Crystal record: TiVO4 (I-4m2)

TiVO4 was modelled from TiVO4 (Pmc21; itself made from VO2 by substitution) by relaxing it anew from a structure of space group F222.

Method
We optimised the atoms and lattice with plane-wave PBEsol, keeping the symmetry. For comparison we relaxed it with the machine-learned potential SevenNet-0.

Computing times, on virtual CPUs of a shared Intel Xeon (Granite Rapids) server
Method | k-points | One run
PBEsol | 10×10×10 | 3.5 min on 1 CPU
r2SCAN | 10×10×10 | 5.5 min on 1 CPU
HSE06 | 6×6×6 | 6.4 min on 2 CPUs
SevenNet-0 | n/a | under 1 s on 1 CPU
One run is the wall time to compute the 6-atom cell from scratch, at fixed geometry with those k-points, plus any analysis of its bands, orbitals and charges, which differs between methods.

A machine-learned potential finds that this structure, once disturbed, distorts and gains at least 13 meV per atom. The density of states is a broadened average over interpolated bands, and can be 20% or more from the value at the Fermi level itself. Bulk TiVO4 (F222) was computed with parallel spins. At its relaxed geometry under PBEsol, the lower of two antiparallel starts ends about 20 meV per magnetic atom higher, and no other order was tried.

Structure
The crystal is tetragonal (I-4m2). Its primitive cell in extended XYZ format, in Å:
6
Lattice="0 2.6448 4.6813 2.6448 0 4.6813 2.6448 2.6448 0" pbc="T T T"
O 3.967 3.967 5.018
O 3.967 3.967 9.026
O 2.645 2.645 1.925
O 2.645 2.645 7.438
Ti 3.967 3.967 7.022
V 0 0 0

Properties
Property | PBEsol | SevenNet-0
Formation energy (eV/atom) | −2.739 | n/a
Spin moment per atom (μB) | 0.16 | n/a
Volume per atom (Å³) | 10.92 | 11.59
Density of states within 0.4 eV of E_F (states/eV per atom) | 0.45 | n/a

It has no band gap in PBEsol, and the states at the Fermi level are mainly V d.

Experiment
A sample of this composition has been made, with a cell that fits P42/mnm (quoted by Hiroi, 2015).

Stability
At 0 K, SevenNet-0 finds it unstable, with imaginary vibration at the zone centre (down to 76i cm⁻¹).